Relaxed structures: TiAl2

Hydrostatic pressure was applied to TiAl2. The atoms and the lattice relaxed at each pressure.

TiAl2 (I41/amd), relaxed in r2SCAN (VASP):
{"group": "I4_1/amd", "origin": 2, "cell": {"a": 3.948, "c": 24.162}, "sites": [["Al", "8e", 0, 0.25, 0.125], ["Al", "8e", 0, 0.25, 0.7887], ["Ti", "8e", 0, 0.25, 0.297]]}

TiAl2 (I41/amd), relaxed in SOGGA (VASP):
{"group": "I4_1/amd", "origin": 2, "cell": {"a": 3.929, "c": 24.087}, "sites": [["Al", "8e", 0, 0.25, 0.1249], ["Al", "8e", 0, 0.25, 0.7887], ["Ti", "8e", 0, 0.25, 0.297]]}

TiAl2 (I41/amd), at 5 GPa, relaxed in r2SCAN (VASP):
{"group": "I4_1/amd", "origin": 2, "cell": {"a": 3.896, "c": 23.854}, "sites": [["Al", "8e", 0, 0.25, 0.125], ["Al", "8e", 0, 0.25, 0.289], ["Ti", "8e", 0, 0.25, 0.7969]]}

TiAl2 (I41/amd), at 5 GPa, relaxed in PBEsol (Quantum ESPRESSO):
{"group": "I4_1/amd", "origin": 2, "cell": {"a": 3.879, "c": 23.795}, "sites": [["Al", "8e", 0, 0.25, 0.1249], ["Al", "8e", 0, 0.25, 0.7888], ["Ti", "8e", 0, 0.25, 0.2969]]}

TiAl2 (I41/amd), at 5 GPa, relaxed in SOGGA (VASP):
{"group": "I4_1/amd", "origin": 2, "cell": {"a": 3.877, "c": 23.774}, "sites": [["Al", "8e", 0, 0.25, 0.1249], ["Al", "8e", 0, 0.25, 0.7889], ["Ti", "8e", 0, 0.25, 0.2968]]}

TiAl2 (I41/amd), at 10 GPa, relaxed in r2SCAN (VASP):
{"group": "I4_1/amd", "origin": 2, "cell": {"a": 3.852, "c": 23.59}, "sites": [["Al", "8e", 0, 0.25, 0.1251], ["Al", "8e", 0, 0.25, 0.7891], ["Ti", "8e", 0, 0.25, 0.2968]]}

TiAl2 (I41/amd), at 10 GPa, relaxed in PBEsol (Quantum ESPRESSO):
{"group": "I4_1/amd", "origin": 2, "cell": {"a": 3.834, "c": 23.523}, "sites": [["Al", "8e", 0, 0.25, 0.125], ["Al", "8e", 0, 0.25, 0.789], ["Ti", "8e", 0, 0.25, 0.2968]]}

TiAl2 (I41/amd), at 10 GPa, relaxed in SOGGA (VASP):
{"group": "I4_1/amd", "origin": 2, "cell": {"a": 3.833, "c": 23.51}, "sites": [["Al", "8e", 0, 0.25, 0.125], ["Al", "8e", 0, 0.25, 0.789], ["Ti", "8e", 0, 0.25, 0.2967]]}

TiAl2 (I41/amd), at 15 GPa, relaxed in r2SCAN (VASP):
{"group": "I4_1/amd", "origin": 2, "cell": {"a": 3.813, "c": 23.354}, "sites": [["Al", "8e", 0, 0.25, 0.1251], ["Al", "8e", 0, 0.25, 0.7893], ["Ti", "8e", 0, 0.25, 0.2967]]}

TiAl2 (I41/amd), at 15 GPa, relaxed in PBEsol (Quantum ESPRESSO):
{"group": "I4_1/amd", "origin": 2, "cell": {"a": 3.795, "c": 23.285}, "sites": [["Al", "8e", 0, 0.25, 0.125], ["Al", "8e", 0, 0.25, 0.7891], ["Ti", "8e", 0, 0.25, 0.2967]]}

TiAl2 (I41/amd), at 15 GPa, relaxed in SOGGA (VASP):
{"group": "I4_1/amd", "origin": 2, "cell": {"a": 3.794, "c": 23.274}, "sites": [["Al", "8e", 0, 0.25, 0.125], ["Al", "8e", 0, 0.25, 0.7892], ["Ti", "8e", 0, 0.25, 0.2966]]}
